Relaxed structures: C9H6FeO8

Hydrostatic pressure was applied to C9H6FeO8. The atoms and the lattice relaxed at each pressure.

C9H6FeO8 (P-1), relaxed in r2SCAN+D3(BJ) (doubtful):
{"group": "P-1", "cell": {"a": 6.305, "b": 8.779, "c": 10.631, "alpha": 92.32, "beta": 90.78, "gamma": 110.63}, "sites": [["C", "2i", 0.0054, 0.2648, 0.6614], ["C", "2i", 0.098, 0.4769, 0.8493], ["C", "2i", 0.1442, 0.0555, 0.7845], ["C", "2i", 0.1475, 0.8247, 0.1089], ["C", "2i", 0.2742, 0.0281, 0.6669], ["C", "2i", 0.2856, 0.2886, 0.9619], ["C", "2i", 0.3368, 0.3995, 0.3706], ["C", "2i", 0.3958, 0.911, 0.6788], ["C", "2i", 0.4272, 0.3823, 0.7445], ["Fe", "2i", 0.1207, 0.2799, 0.8202], ["H", "2i", 0.2129, 0.3409, 0.2951], ["H", "2i", 0.2736, 0.7886, 0.6568], ["H", "2i", 0.2824, 0.4853, 0.4259], ["H", "2i", 0.3619, 0.3091, 0.4297], ["H", "2i", 0.4596, 0.9117, 0.7743], ["H", "2i", 0.4709, 0.0643, 0.3897], ["O", "2i", 0.0461, 0.9362, 0.8408], ["O", "2i", 0.0723, 0.7303, 0.435], ["O", "2i", 0.0773, 0.5993, 0.8695], ["O", "2i", 0.2489, 0.0881, 0.5702], ["O", "2i", 0.3132, 0.8914, 0.0622], ["O", "2i", 0.3968, 0.3006, 0.0496], ["O", "2i", 0.4161, 0.6665, 0.2467], ["O", "2i", 0.4445, 0.5167, 0.6825]]}

C9H6FeO8 (P-1), relaxed in rVV10:
{"group": "P-1", "cell": {"a": 6.36, "b": 8.793, "c": 10.459, "alpha": 90.91, "beta": 92.18, "gamma": 109.67}, "sites": [["C", "2i", 0.0005, 0.2687, 0.6537], ["C", "2i", 0.0963, 0.4771, 0.8476], ["C", "2i", 0.1351, 0.0486, 0.7785], ["C", "2i", 0.1457, 0.8249, 0.1075], ["C", "2i", 0.2699, 0.0234, 0.6625], ["C", "2i", 0.2899, 0.2822, 0.963], ["C", "2i", 0.3372, 0.3942, 0.3701], ["C", "2i", 0.4029, 0.9127, 0.6816], ["C", "2i", 0.4242, 0.3789, 0.7392], ["Fe", "2i", 0.1189, 0.2779, 0.8176], ["H", "2i", 0.2139, 0.3397, 0.2918], ["H", "2i", 0.2842, 0.4788, 0.4274], ["H", "2i", 0.2901, 0.7878, 0.6629], ["H", "2i", 0.3636, 0.3006, 0.4293], ["H", "2i", 0.4643, 0.061, 0.3871], ["H", "2i", 0.4692, 0.9195, 0.7804], ["O", "2i", 0.0276, 0.9274, 0.8316], ["O", "2i", 0.0733, 0.5993, 0.868], ["O", "2i", 0.0765, 0.7208, 0.4456], ["O", "2i", 0.2389, 0.0799, 0.5607], ["O", "2i", 0.307, 0.8906, 0.0572], ["O", "2i", 0.4047, 0.2929, 0.0527], ["O", "2i", 0.4247, 0.6778, 0.2571], ["O", "2i", 0.4446, 0.5213, 0.6831]]}

C9H6FeO8 (P-1), relaxed in r2SCAN+rVV10:
{"group": "P-1", "cell": {"a": 6.258, "b": 8.729, "c": 10.57, "alpha": 92.38, "beta": 91.01, "gamma": 110.65}, "sites": [["C", "2i", 0.0038, 0.2646, 0.661], ["C", "2i", 0.0971, 0.4781, 0.8501], ["C", "2i", 0.1437, 0.0545, 0.7854], ["C", "2i", 0.1496, 0.8249, 0.1081], ["C", "2i", 0.274, 0.0265, 0.6673], ["C", "2i", 0.2872, 0.2893, 0.9637], ["C", "2i", 0.3351, 0.3987, 0.3714], ["C", "2i", 0.3968, 0.9089, 0.6791], ["C", "2i", 0.4281, 0.3828, 0.7449], ["Fe", "2i", 0.1204, 0.28, 0.821], ["H", "2i", 0.2098, 0.3387, 0.2953], ["H", "2i", 0.2739, 0.7856, 0.6562], ["H", "2i", 0.2803, 0.4856, 0.4264], ["H", "2i", 0.3609, 0.3085, 0.4316], ["H", "2i", 0.4609, 0.9092, 0.7754], ["H", "2i", 0.4686, 0.0657, 0.3896], ["O", "2i", 0.0447, 0.9345, 0.8419], ["O", "2i", 0.0745, 0.7304, 0.4361], ["O", "2i", 0.076, 0.6011, 0.8704], ["O", "2i", 0.2476, 0.0867, 0.57], ["O", "2i", 0.3163, 0.8917, 0.0612], ["O", "2i", 0.3998, 0.3018, 0.0522], ["O", "2i", 0.4136, 0.666, 0.2459], ["O", "2i", 0.4448, 0.5172, 0.682]]}

C9H6FeO8 (P-1), relaxed in HSE06+D3(BJ):
{"group": "P-1", "cell": {"a": 6.367, "b": 8.803, "c": 10.908, "alpha": 92.64, "beta": 90.44, "gamma": 111.11}, "sites": [["C", "2i", 0.012, 0.269, 0.6653], ["C", "2i", 0.1082, 0.4757, 0.8529], ["C", "2i", 0.1444, 0.8325, 0.1149], ["C", "2i", 0.1495, 0.0578, 0.7802], ["C", "2i", 0.275, 0.0318, 0.664], ["C", "2i", 0.2828, 0.2804, 0.9583], ["C", "2i", 0.335, 0.4014, 0.3641], ["C", "2i", 0.3857, 0.9092, 0.6703], ["C", "2i", 0.4315, 0.3843, 0.7503], ["Fe", "2i", 0.126, 0.2779, 0.8194], ["H", "2i", 0.2121, 0.343, 0.2902], ["H", "2i", 0.2565, 0.7883, 0.6532], ["H", "2i", 0.2793, 0.4855, 0.419], ["H", "2i", 0.3569, 0.3101, 0.421], ["H", "2i", 0.4573, 0.9105, 0.7612], ["H", "2i", 0.489, 0.0717, 0.4003], ["O", "2i", 0.0588, 0.9382, 0.8362], ["O", "2i", 0.0645, 0.7257, 0.4274], ["O", "2i", 0.0944, 0.5983, 0.8749], ["O", "2i", 0.2598, 0.0993, 0.5728], ["O", "2i", 0.3088, 0.9039, 0.0723], ["O", "2i", 0.3881, 0.2865, 0.0434], ["O", "2i", 0.4094, 0.6577, 0.2354], ["O", "2i", 0.4488, 0.5139, 0.6856]]}

C9H6FeO8 (P-1), at 0.5 GPa, relaxed in r2SCAN+D3(BJ):
{"group": "P-1", "cell": {"a": 6.204, "b": 8.7, "c": 10.42, "alpha": 91.64, "beta": 91.62, "gamma": 110.02}, "sites": [["C", "2i", 0.0018, 0.7337, 0.343], ["C", "2i", 0.0909, 0.4788, 0.8471], ["C", "2i", 0.1391, 0.0548, 0.7847], ["C", "2i", 0.1515, 0.8219, 0.1068], ["C", "2i", 0.2734, 0.0263, 0.6678], ["C", "2i", 0.2881, 0.2908, 0.9636], ["C", "2i", 0.3404, 0.3938, 0.3732], ["C", "2i", 0.4026, 0.9115, 0.6844], ["C", "2i", 0.4238, 0.3836, 0.7414], ["Fe", "2i", 0.1168, 0.281, 0.8193], ["H", "2i", 0.2172, 0.3303, 0.2962], ["H", "2i", 0.2798, 0.48, 0.4254], ["H", "2i", 0.2857, 0.7882, 0.6581], ["H", "2i", 0.3703, 0.3066, 0.4373], ["H", "2i", 0.4568, 0.0592, 0.3812], ["H", "2i", 0.4606, 0.9102, 0.7835], ["O", "2i", 0.0349, 0.9345, 0.8404], ["O", "2i", 0.0676, 0.6015, 0.8667], ["O", "2i", 0.0796, 0.7272, 0.442], ["O", "2i", 0.2438, 0.0831, 0.5671], ["O", "2i", 0.3167, 0.8867, 0.0572], ["O", "2i", 0.4039, 0.3045, 0.053], ["O", "2i", 0.4176, 0.6673, 0.2514], ["O", "2i", 0.4395, 0.5208, 0.6803]]}

C9H6FeO8 (P-1), at 0.5 GPa, relaxed in rVV10:
{"group": "P-1", "cell": {"a": 6.261, "b": 8.731, "c": 10.269, "alpha": 90.31, "beta": 92.91, "gamma": 109.01}, "sites": [["C", "2i", 0.0075, 0.7295, 0.3507], ["C", "2i", 0.0877, 0.4791, 0.845], ["C", "2i", 0.1292, 0.0489, 0.7785], ["C", "2i", 0.1501, 0.8216, 0.1049], ["C", "2i", 0.2687, 0.0224, 0.6636], ["C", "2i", 0.2917, 0.2859, 0.9645], ["C", "2i", 0.3425, 0.3894, 0.3732], ["C", "2i", 0.4084, 0.9139, 0.6876], ["C", "2i", 0.4197, 0.3804, 0.7363], ["Fe", "2i", 0.1139, 0.2796, 0.8167], ["H", "2i", 0.2213, 0.3279, 0.2935], ["H", "2i", 0.2811, 0.4748, 0.4255], ["H", "2i", 0.2993, 0.7882, 0.6672], ["H", "2i", 0.3749, 0.3009, 0.4391], ["H", "2i", 0.4541, 0.0575, 0.3797], ["H", "2i", 0.4716, 0.9205, 0.7893], ["O", "2i", 0.0156, 0.9274, 0.8304], ["O", "2i", 0.0618, 0.6016, 0.8646], ["O", "2i", 0.0844, 0.7176, 0.4526], ["O", "2i", 0.2349, 0.0764, 0.558], ["O", "2i", 0.3101, 0.8856, 0.0513], ["O", "2i", 0.4114, 0.2995, 0.0556], ["O", "2i", 0.427, 0.6777, 0.2612], ["O", "2i", 0.4382, 0.5245, 0.6805]]}

C9H6FeO8 (P-1), at 0.5 GPa, relaxed in r2SCAN+rVV10:
{"group": "P-1", "cell": {"a": 6.168, "b": 8.662, "c": 10.368, "alpha": 91.68, "beta": 91.78, "gamma": 109.99}, "sites": [["C", "2i", 0.0029, 0.7339, 0.3435], ["C", "2i", 0.0902, 0.4797, 0.8475], ["C", "2i", 0.1385, 0.054, 0.7856], ["C", "2i", 0.153, 0.8218, 0.106], ["C", "2i", 0.2729, 0.0248, 0.6682], ["C", "2i", 0.2895, 0.2916, 0.9651], ["C", "2i", 0.3391, 0.3935, 0.3742], ["C", "2i", 0.4038, 0.91, 0.6849], ["C", "2i", 0.4244, 0.3836, 0.7415], ["Fe", "2i", 0.1166, 0.2811, 0.8199], ["H", "2i", 0.2146, 0.3289, 0.2967], ["H", "2i", 0.2783, 0.4807, 0.4261], ["H", "2i", 0.287, 0.786, 0.6575], ["H", "2i", 0.3697, 0.3065, 0.4392], ["H", "2i", 0.4542, 0.0595, 0.3807], ["H", "2i", 0.4618, 0.9083, 0.7847], ["O", "2i", 0.0331, 0.9333, 0.8414], ["O", "2i", 0.0663, 0.6028, 0.8673], ["O", "2i", 0.0809, 0.7269, 0.4432], ["O", "2i", 0.2421, 0.0815, 0.5669], ["O", "2i", 0.3192, 0.8863, 0.0562], ["O", "2i", 0.4064, 0.306, 0.0552], ["O", "2i", 0.4159, 0.6676, 0.2513], ["O", "2i", 0.4398, 0.5211, 0.6799]]}

C9H6FeO8 (P-1), at 0.5 GPa, relaxed in HSE06+D3(BJ):
{"group": "P-1", "cell": {"a": 6.265, "b": 8.688, "c": 10.698, "alpha": 92.26, "beta": 91.24, "gamma": 110.74}, "sites": [["C", "2i", 0.006, 0.2699, 0.6622], ["C", "2i", 0.1041, 0.4781, 0.8525], ["C", "2i", 0.1457, 0.0555, 0.7805], ["C", "2i", 0.1479, 0.8317, 0.113], ["C", "2i", 0.2738, 0.0285, 0.6641], ["C", "2i", 0.286, 0.2814, 0.9611], ["C", "2i", 0.3346, 0.3979, 0.3668], ["C", "2i", 0.3903, 0.9066, 0.6732], ["C", "2i", 0.4308, 0.3852, 0.7488], ["Fe", "2i", 0.1238, 0.2784, 0.8195], ["H", "2i", 0.21, 0.3376, 0.2913], ["H", "2i", 0.2634, 0.7842, 0.6515], ["H", "2i", 0.2774, 0.4834, 0.4211], ["H", "2i", 0.3586, 0.3068, 0.4263], ["H", "2i", 0.4575, 0.9055, 0.7674], ["H", "2i", 0.4779, 0.0703, 0.3955], ["O", "2i", 0.0506, 0.9342, 0.8364], ["O", "2i", 0.0713, 0.7233, 0.4327], ["O", "2i", 0.0885, 0.6018, 0.8744], ["O", "2i", 0.2547, 0.0943, 0.5697], ["O", "2i", 0.3128, 0.9032, 0.0688], ["O", "2i", 0.395, 0.2881, 0.048], ["O", "2i", 0.4076, 0.6585, 0.2372], ["O", "2i", 0.447, 0.5169, 0.6834]]}

C9H6FeO8 (P-1), at 1 GPa, relaxed in r2SCAN+D3(BJ):
{"group": "P-1", "cell": {"a": 6.119, "b": 8.659, "c": 10.206, "alpha": 90.62, "beta": 92.68, "gamma": 109.12}, "sites": [["C", "2i", 0.0115, 0.7311, 0.3485], ["C", "2i", 0.0804, 0.4798, 0.8437], ["C", "2i", 0.1313, 0.0551, 0.7841], ["C", "2i", 0.1557, 0.818, 0.1043], ["C", "2i", 0.2703, 0.026, 0.6683], ["C", "2i", 0.2893, 0.2933, 0.9646], ["C", "2i", 0.3507, 0.3875, 0.376], ["C", "2i", 0.4078, 0.9144, 0.6908], ["C", "2i", 0.4162, 0.3845, 0.7373], ["Fe", "2i", 0.1104, 0.2823, 0.8177], ["H", "2i", 0.2313, 0.3167, 0.2981], ["H", "2i", 0.2797, 0.4729, 0.4221], ["H", "2i", 0.2945, 0.7902, 0.6661], ["H", "2i", 0.3882, 0.3068, 0.4473], ["H", "2i", 0.4502, 0.0562, 0.3751], ["H", "2i", 0.4672, 0.9157, 0.7927], ["O", "2i", 0.0205, 0.9344, 0.8385], ["O", "2i", 0.0539, 0.602, 0.8626], ["O", "2i", 0.0889, 0.7223, 0.4506], ["O", "2i", 0.2363, 0.0796, 0.5634], ["O", "2i", 0.3183, 0.8803, 0.0508], ["O", "2i", 0.4105, 0.3097, 0.0556], ["O", "2i", 0.4241, 0.6691, 0.2581], ["O", "2i", 0.4297, 0.5249, 0.6784]]}

C9H6FeO8 (P-1), at 1 GPa, relaxed in rVV10:
{"group": "P-1", "cell": {"a": 6.195, "b": 8.679, "c": 10.098, "alpha": 89.69, "beta": 86.41, "gamma": 71.7}, "sites": [["C", "2i", 0.0135, 0.2731, 0.6446], ["C", "2i", 0.0804, 0.5196, 0.1572], ["C", "2i", 0.1239, 0.9511, 0.2225], ["C", "2i", 0.1533, 0.1805, 0.8963], ["C", "2i", 0.2668, 0.9786, 0.3366], ["C", "2i", 0.2922, 0.7125, 0.0347], ["C", "2i", 0.3486, 0.6144, 0.6249], ["C", "2i", 0.4118, 0.0855, 0.3081], ["C", "2i", 0.4149, 0.6193, 0.2665], ["Fe", "2i", 0.1095, 0.7194, 0.1848], ["H", "2i", 0.2304, 0.6823, 0.7051], ["H", "2i", 0.2794, 0.5287, 0.5777], ["H", "2i", 0.306, 0.2118, 0.3282], ["H", "2i", 0.3864, 0.6979, 0.5528], ["H", "2i", 0.4482, 0.9438, 0.6253], ["H", "2i", 0.4737, 0.0779, 0.2038], ["O", "2i", 0.0065, 0.0725, 0.1709], ["O", "2i", 0.0523, 0.397, 0.1378], ["O", "2i", 0.0891, 0.2877, 0.5402], ["O", "2i", 0.2309, 0.9266, 0.4455], ["O", "2i", 0.3117, 0.1173, 0.9523], ["O", "2i", 0.4157, 0.697, 0.9424], ["O", "2i", 0.4313, 0.3206, 0.7341], ["O", "2i", 0.4323, 0.4728, 0.3207]]}

C9H6FeO8 (P-1), at 1 GPa, relaxed in r2SCAN+rVV10:
{"group": "P-1", "cell": {"a": 6.084, "b": 8.63, "c": 10.165, "alpha": 90.68, "beta": 92.78, "gamma": 109.12}, "sites": [["C", "2i", 0.0123, 0.7314, 0.3489], ["C", "2i", 0.0798, 0.4805, 0.844], ["C", "2i", 0.1311, 0.0546, 0.785], ["C", "2i", 0.1572, 0.8179, 0.1036], ["C", "2i", 0.2705, 0.025, 0.6689], ["C", "2i", 0.2904, 0.2939, 0.966], ["C", "2i", 0.3492, 0.3875, 0.3768], ["C", "2i", 0.4092, 0.9131, 0.6914], ["C", "2i", 0.417, 0.3846, 0.7376], ["Fe", "2i", 0.1103, 0.2824, 0.8182], ["H", "2i", 0.2286, 0.3157, 0.2987], ["H", "2i", 0.2779, 0.4736, 0.4228], ["H", "2i", 0.2958, 0.7884, 0.6655], ["H", "2i", 0.3873, 0.3069, 0.4489], ["H", "2i", 0.4472, 0.0565, 0.3743], ["H", "2i", 0.468, 0.9137, 0.794], ["O", "2i", 0.0195, 0.9337, 0.8397], ["O", "2i", 0.0528, 0.6032, 0.863], ["O", "2i", 0.0898, 0.7223, 0.4515], ["O", "2i", 0.2359, 0.0786, 0.5635], ["O", "2i", 0.3207, 0.8801, 0.0498], ["O", "2i", 0.4124, 0.3107, 0.0575], ["O", "2i", 0.4221, 0.6691, 0.2576], ["O", "2i", 0.4302, 0.5251, 0.678]]}

C9H6FeO8 (P-1), at 1 GPa, relaxed in HSE06+D3(BJ):
{"group": "P-1", "cell": {"a": 6.187, "b": 8.6, "c": 10.565, "alpha": 92.15, "beta": 91.67, "gamma": 110.54}, "sites": [["C", "2i", 0.0028, 0.2693, 0.6602], ["C", "2i", 0.1021, 0.4796, 0.8521], ["C", "2i", 0.1435, 0.0532, 0.7806], ["C", "2i", 0.1495, 0.8312, 0.1115], ["C", "2i", 0.2742, 0.0252, 0.6643], ["C", "2i", 0.2894, 0.2826, 0.963], ["C", "2i", 0.3324, 0.397, 0.3695], ["C", "2i", 0.3943, 0.9035, 0.6756], ["C", "2i", 0.4318, 0.3852, 0.7476], ["Fe", "2i", 0.1234, 0.2785, 0.8195], ["H", "2i", 0.2061, 0.3345, 0.2933], ["H", "2i", 0.2679, 0.7796, 0.6531], ["H", "2i", 0.2745, 0.4842, 0.4231], ["H", "2i", 0.3577, 0.3064, 0.4311], ["H", "2i", 0.4612, 0.9032, 0.7715], ["H", "2i", 0.4714, 0.0726, 0.393], ["O", "2i", 0.0435, 0.9307, 0.8358], ["O", "2i", 0.0753, 0.7234, 0.4363], ["O", "2i", 0.0844, 0.6039, 0.8741], ["O", "2i", 0.2535, 0.09, 0.568], ["O", "2i", 0.3146, 0.9024, 0.0656], ["O", "2i", 0.4008, 0.2906, 0.0512], ["O", "2i", 0.4046, 0.6593, 0.2384], ["O", "2i", 0.4474, 0.5181, 0.6814]]}

C9H6FeO8 (P-1), at 1.5 GPa, relaxed in r2SCAN+D3(BJ) (doubtful):
{"group": "P-1", "cell": {"a": 6.055, "b": 8.623, "c": 10.038, "alpha": 89.8, "beta": 86.46, "gamma": 71.6}, "sites": [["C", "2i", 0.019, 0.2715, 0.6471], ["C", "2i", 0.0721, 0.5194, 0.1588], ["C", "2i", 0.1255, 0.9446, 0.2167], ["C", "2i", 0.159, 0.1844, 0.8975], ["C", "2i", 0.2678, 0.9739, 0.3317], ["C", "2i", 0.2899, 0.7053, 0.0344], ["C", "2i", 0.3599, 0.6173, 0.6217], ["C", "2i", 0.4101, 0.6147, 0.2654], ["C", "2i", 0.4111, 0.0837, 0.305], ["Fe", "2i", 0.1053, 0.7167, 0.1835], ["H", "2i", 0.2447, 0.6946, 0.6995], ["H", "2i", 0.2796, 0.5331, 0.5814], ["H", "2i", 0.2994, 0.2087, 0.3265], ["H", "2i", 0.4037, 0.692, 0.5441], ["H", "2i", 0.4477, 0.9441, 0.6277], ["H", "2i", 0.4739, 0.0791, 0.2012], ["O", "2i", 0.0102, 0.0654, 0.1632], ["O", "2i", 0.0432, 0.3972, 0.1407], ["O", "2i", 0.096, 0.2825, 0.5425], ["O", "2i", 0.2313, 0.9219, 0.4399], ["O", "2i", 0.3198, 0.1235, 0.9538], ["O", "2i", 0.415, 0.6871, 0.9422], ["O", "2i", 0.4216, 0.4721, 0.3231], ["O", "2i", 0.4292, 0.3299, 0.7373]]}

C9H6FeO8 (P-1), at 1.5 GPa, relaxed in rVV10:
{"group": "P-1", "cell": {"a": 6.129, "b": 8.645, "c": 9.986, "alpha": 89.16, "beta": 85.77, "gamma": 72.1}, "sites": [["C", "2i", 0.0196, 0.275, 0.6416], ["C", "2i", 0.0737, 0.5187, 0.1588], ["C", "2i", 0.1193, 0.9508, 0.2231], ["C", "2i", 0.1562, 0.1822, 0.8981], ["C", "2i", 0.2655, 0.9783, 0.3362], ["C", "2i", 0.2935, 0.7102, 0.0338], ["C", "2i", 0.3548, 0.6182, 0.6226], ["C", "2i", 0.4111, 0.6178, 0.2681], ["C", "2i", 0.4139, 0.0845, 0.3047], ["Fe", "2i", 0.1057, 0.7184, 0.1853], ["H", "2i", 0.2383, 0.6909, 0.7027], ["H", "2i", 0.2793, 0.5329, 0.5794], ["H", "2i", 0.3082, 0.2113, 0.323], ["H", "2i", 0.3976, 0.6975, 0.5462], ["H", "2i", 0.4457, 0.9437, 0.628], ["H", "2i", 0.4777, 0.0753, 0.1992], ["O", "2i", 0.0025, 0.9275, 0.8271], ["O", "2i", 0.0436, 0.3962, 0.1401], ["O", "2i", 0.0949, 0.2912, 0.5354], ["O", "2i", 0.2286, 0.927, 0.4474], ["O", "2i", 0.3131, 0.1199, 0.9568], ["O", "2i", 0.4209, 0.6925, 0.9407], ["O", "2i", 0.4264, 0.4704, 0.3221], ["O", "2i", 0.4332, 0.3216, 0.7317]]}

C9H6FeO8 (P-1), at 1.5 GPa, relaxed in r2SCAN+rVV10:
{"group": "P-1", "cell": {"a": 6.024, "b": 8.6, "c": 10.003, "alpha": 89.84, "beta": 86.4, "gamma": 71.58}, "sites": [["C", "2i", 0.0197, 0.2711, 0.6467], ["C", "2i", 0.0715, 0.5187, 0.1587], ["C", "2i", 0.1253, 0.9449, 0.2157], ["C", "2i", 0.1606, 0.1846, 0.8982], ["C", "2i", 0.2681, 0.9748, 0.331], ["C", "2i", 0.2908, 0.7044, 0.0332], ["C", "2i", 0.3584, 0.6175, 0.6208], ["C", "2i", 0.4107, 0.6146, 0.2654], ["C", "2i", 0.4126, 0.0846, 0.3043], ["Fe", "2i", 0.1051, 0.7166, 0.183], ["H", "2i", 0.2423, 0.6959, 0.6987], ["H", "2i", 0.2776, 0.5326, 0.5808], ["H", "2i", 0.3009, 0.21, 0.3271], ["H", "2i", 0.4029, 0.6919, 0.5424], ["H", "2i", 0.4445, 0.9445, 0.6286], ["H", "2i", 0.4747, 0.0809, 0.1999], ["O", "2i", 0.0092, 0.066, 0.1619], ["O", "2i", 0.0423, 0.3961, 0.1407], ["O", "2i", 0.0966, 0.2824, 0.5416], ["O", "2i", 0.2307, 0.9228, 0.4396], ["O", "2i", 0.3221, 0.124, 0.9548], ["O", "2i", 0.417, 0.6853, 0.9405], ["O", "2i", 0.422, 0.4718, 0.3235], ["O", "2i", 0.4276, 0.3298, 0.7374]]}

C9H6FeO8 (P-1), at 1.5 GPa, relaxed in HSE06+D3(BJ):
{"group": "P-1", "cell": {"a": 6.128, "b": 8.55, "c": 10.409, "alpha": 91.72, "beta": 92.33, "gamma": 110.1}, "sites": [["C", "2i", 0.0023, 0.7288, 0.3427], ["C", "2i", 0.0974, 0.4807, 0.8511], ["C", "2i", 0.1391, 0.0528, 0.7802], ["C", "2i", 0.1513, 0.8293, 0.1095], ["C", "2i", 0.273, 0.0244, 0.6644], ["C", "2i", 0.2913, 0.2838, 0.9645], ["C", "2i", 0.3356, 0.3943, 0.3711], ["C", "2i", 0.3988, 0.9047, 0.679], ["C", "2i", 0.4289, 0.3856, 0.7459], ["Fe", "2i", 0.1207, 0.2793, 0.8191], ["H", "2i", 0.2095, 0.3298, 0.2935], ["H", "2i", 0.2747, 0.4818, 0.4233], ["H", "2i", 0.275, 0.7798, 0.6557], ["H", "2i", 0.3632, 0.3049, 0.4353], ["H", "2i", 0.4643, 0.0699, 0.3888], ["H", "2i", 0.4647, 0.9049, 0.7773], ["O", "2i", 0.0343, 0.9294, 0.8344], ["O", "2i", 0.0776, 0.6052, 0.8726], ["O", "2i", 0.08, 0.7195, 0.4411], ["O", "2i", 0.2491, 0.0872, 0.5653], ["O", "2i", 0.3152, 0.8995, 0.0614], ["O", "2i", 0.4062, 0.6605, 0.2407], ["O", "2i", 0.4065, 0.293, 0.0538], ["O", "2i", 0.4434, 0.5202, 0.6799]]}
